Relaxed structures: Cd4ZnS2Se3

In Cd4ZnS2Se3, every Cd atom was replaced by Mg, Sn or Hg. Each began in the structure of Cd4ZnS2Se3, and the atoms and the lattice relaxed within its symmetry.

Cd4ZnS2Se3 (Imm2), relaxed in r2SCAN:
{"group": "Imm2", "cell": {"a": 4.186, "b": 20.992, "c": 5.932}, "sites": [["Cd", "4d", 0, 0.1924, 0.9935], ["Cd", "4d", 0, 0.4048, 0.0106], ["S", "4d", 0, 0.0911, 0.7582], ["Se", "2b", 0, 0.5, 0.7155], ["Se", "4d", 0, 0.3005, 0.7617], ["Zn", "2a", 0, 0, 0.9867]]}

Cd4ZnS2Se3 (Imm2), relaxed in r2SCAN+SOC:
{"group": "Imm2", "cell": {"a": 4.186, "b": 20.987, "c": 5.931}, "sites": [["Cd", "4d", 0, 0.1924, 0.0066], ["Cd", "4d", 0, 0.4048, 0.9893], ["S", "4d", 0, 0.0911, 0.2419], ["Se", "2b", 0, 0.5, 0.2844], ["Se", "4d", 0, 0.3005, 0.2383], ["Zn", "2a", 0, 0, 0.0133]]}

Mg4ZnS2Se3 (Imm2), relaxed in PBEsol:
{"group": "Imm2", "cell": {"a": 4.071, "b": 20.387, "c": 5.756}, "sites": [["Mg", "4d", 0, 0.1934, 0.9931], ["Mg", "4d", 0, 0.4029, 0.0132], ["S", "4d", 0, 0.0939, 0.7531], ["Se", "2b", 0, 0.5, 0.728], ["Se", "4d", 0, 0.3004, 0.758], ["Zn", "2a", 0, 0, 0.9871]]}

Hg4ZnS2Se3 (Imm2), relaxed in r2SCAN:
{"group": "Imm2", "cell": {"a": 4.209, "b": 21.122, "c": 5.974}, "sites": [["Hg", "4d", 0, 0.1888, 0.9981], ["Hg", "4d", 0, 0.4042, 0.0058], ["S", "4d", 0, 0.0899, 0.7576], ["Se", "2b", 0, 0.5, 0.7108], ["Se", "4d", 0, 0.2988, 0.7652], ["Zn", "2a", 0, 0, 0.9859]]}

Hg4ZnS2Se3 (Imm2), relaxed in r2SCAN+SOC:
{"group": "Imm2", "cell": {"a": 4.199, "b": 21.052, "c": 5.955}, "sites": [["Hg", "4d", 0, 0.1891, 0.9976], ["Hg", "4d", 0, 0.4041, 0.0065], ["S", "4d", 0, 0.0902, 0.7572], ["Se", "2b", 0, 0.5, 0.7122], ["Se", "4d", 0, 0.2989, 0.7645], ["Zn", "2a", 0, 0, 0.9862]]}

Sn4ZnS2Se3 (Imm2), held on the lattice of Cd4ZnS2Se3, relaxed in r2SCAN:
{"group": "Imm2", "cell": {"a": 4.187, "b": 20.993, "c": 5.931}, "sites": [["S", "4d", 0, 0.095, 0.7118], ["Se", "2b", 0, 0.5, 0.6181], ["Se", "4d", 0, 0.2674, 0.8466], ["Sn", "4d", 0, 0.1683, 0.1146], ["Sn", "4d", 0, 0.3989, 0.9409], ["Zn", "2a", 0, 0, 0.9041]]}

Sn4ZnS2Se3 (Imm2), held on the lattice of Cd4ZnS2Se3, relaxed in PBEsol:
{"group": "Imm2", "cell": {"a": 4.154, "b": 20.811, "c": 5.882}, "sites": [["S", "4d", 0, 0.0961, 0.2839], ["Se", "2b", 0, 0.5, 0.3788], ["Se", "4d", 0, 0.267, 0.1586], ["Sn", "4d", 0, 0.1666, 0.8869], ["Sn", "4d", 0, 0.3983, 0.0581], ["Zn", "2a", 0, 0, 0.0963]]}
